Eu2OSe (R-3m)

This crystal was built from Eu2SSe (R-3m) by replacing S by O.

Method
Structure relaxed by PBE in the program VASP. Also run on that structure: r2SCAN+rVV10 (VASP). Relaxed separately: the machine-learned potential SevenNet-0.

Computing times, on virtual CPUs of a shared server
Method | k-points | One run
PBE (VASP) | 9×9×9 | 88 s on 8 CPUs
r2SCAN+rVV10 (VASP) | 9×9×9 | 7.1 min on 6 CPUs
SevenNet-0 | n/a | under 1 s on 1 CPU
One run is the wall time to compute the 4-atom cell from scratch, at fixed geometry with those k-points, plus any analysis of its bands, orbitals and charges, which differs between methods.

The density of states is a broadened average over interpolated bands, and can be 20% or more from the value at the Fermi level itself. The orbitals' densities at the program's own Fermi level add up to more than the PBE density of states. Two such values in three are over 10% too low, and some by half. PBE: Without U the 4f levels lie too near the Fermi level. r2SCAN+rVV10: Without U the 4f levels lie too near the Fermi level. The Fermi velocity is from interpolated bands, which at times puts it 10 to 20% too low. Bulk Eu2OSe was computed with parallel spins. At its relaxed geometry under PBE, one antiparallel start ends about 50 meV per magnetic atom higher, and no other order was tried.

Structure
The crystal is trigonal, R-3m (No. 166, hexagonal axes), with a = 3.902 Å, c = 19.673 Å. Its sites are O 3b (0, 0, 1/2); Se 3a (0, 0, 0); Eu 6c (0, 0, 0.2357).

Properties
Formation energy (eV/atom): PBE gives −2.300, SevenNet-0 gives −2.278
Spin moment per atom (μB): PBE gives 3.49, r2SCAN+rVV10 gives 3.50
Volume per atom (Å³): PBE gives 21.62, SevenNet-0 gives 22.32
Bulk modulus (GPa): SevenNet-0 gives 63
Density of states at E_F (states/eV per atom): PBE gives 0.62, r2SCAN+rVV10 gives 0.48
Mean Fermi velocity (10⁵ m/s): PBE gives 1.3, r2SCAN+rVV10 gives 1.4

It has no band gap in PBE, and the states at the Fermi level are mainly Eu f.

Stability
At 0 K, SevenNet-0 finds no imaginary vibration in a supercell of 16 atoms.